Relaxed structures: BaSrCd4As4

Hydrostatic pressure was applied to BaSrCd4As4. The atoms and the lattice relaxed at each pressure.

BaSrCd4As4 (P-3m1), at 0.5 GPa, relaxed in r2SCAN (VASP):
{"group": "P-3m1", "cell": {"a": 4.504, "c": 15.139}, "sites": [["As", "2d", "1/3", "2/3", 0.3653], ["As", "2d", "1/3", "2/3", 0.8777], ["Ba", "1b", 0, 0, 0.5], ["Cd", "2d", "1/3", "2/3", 0.1788], ["Cd", "2d", "1/3", "2/3", 0.6905], ["Sr", "1a", 0, 0, 0]]}

BaSrCd4As4 (P-3m1), at 0.5 GPa, relaxed in PBE (VASP):
{"group": "P-3m1", "cell": {"a": 4.542, "c": 15.177}, "sites": [["As", "2d", "1/3", "2/3", 0.3666], ["As", "2d", "1/3", "2/3", 0.8784], ["Ba", "1b", 0, 0, 0.5], ["Cd", "2d", "1/3", "2/3", 0.1789], ["Cd", "2d", "1/3", "2/3", 0.6899], ["Sr", "1a", 0, 0, 0]]}

BaSrCd4As4 (P-3m1), at 1 GPa, relaxed in r2SCAN (VASP):
{"group": "P-3m1", "cell": {"a": 4.491, "c": 15.085}, "sites": [["As", "2d", "1/3", "2/3", 0.3655], ["As", "2d", "1/3", "2/3", 0.878], ["Ba", "1b", 0, 0, 0.5], ["Cd", "2d", "1/3", "2/3", 0.1787], ["Cd", "2d", "1/3", "2/3", 0.6905], ["Sr", "1a", 0, 0, 0]]}

BaSrCd4As4 (P-3m1), at 1 GPa, relaxed in PBE (VASP):
{"group": "P-3m1", "cell": {"a": 4.528, "c": 15.114}, "sites": [["As", "2d", "1/3", "2/3", 0.3669], ["As", "2d", "1/3", "2/3", 0.8788], ["Ba", "1b", 0, 0, 0.5], ["Cd", "2d", "1/3", "2/3", 0.1788], ["Cd", "2d", "1/3", "2/3", 0.6899], ["Sr", "1a", 0, 0, 0]]}

BaSrCd4As4 (P-3m1), at 2 GPa, relaxed in r2SCAN (VASP):
{"group": "P-3m1", "cell": {"a": 4.468, "c": 14.982}, "sites": [["As", "2d", "1/3", "2/3", 0.3659], ["As", "2d", "1/3", "2/3", 0.8786], ["Ba", "1b", 0, 0, 0.5], ["Cd", "2d", "1/3", "2/3", 0.1786], ["Cd", "2d", "1/3", "2/3", 0.6906], ["Sr", "1a", 0, 0, 0]]}

BaSrCd4As4 (P-3m1), at 2 GPa, relaxed in PBE (VASP):
{"group": "P-3m1", "cell": {"a": 4.502, "c": 14.999}, "sites": [["As", "2d", "1/3", "2/3", 0.3674], ["As", "2d", "1/3", "2/3", 0.8794], ["Ba", "1b", 0, 0, 0.5], ["Cd", "2d", "1/3", "2/3", 0.1786], ["Cd", "2d", "1/3", "2/3", 0.69], ["Sr", "1a", 0, 0, 0]]}
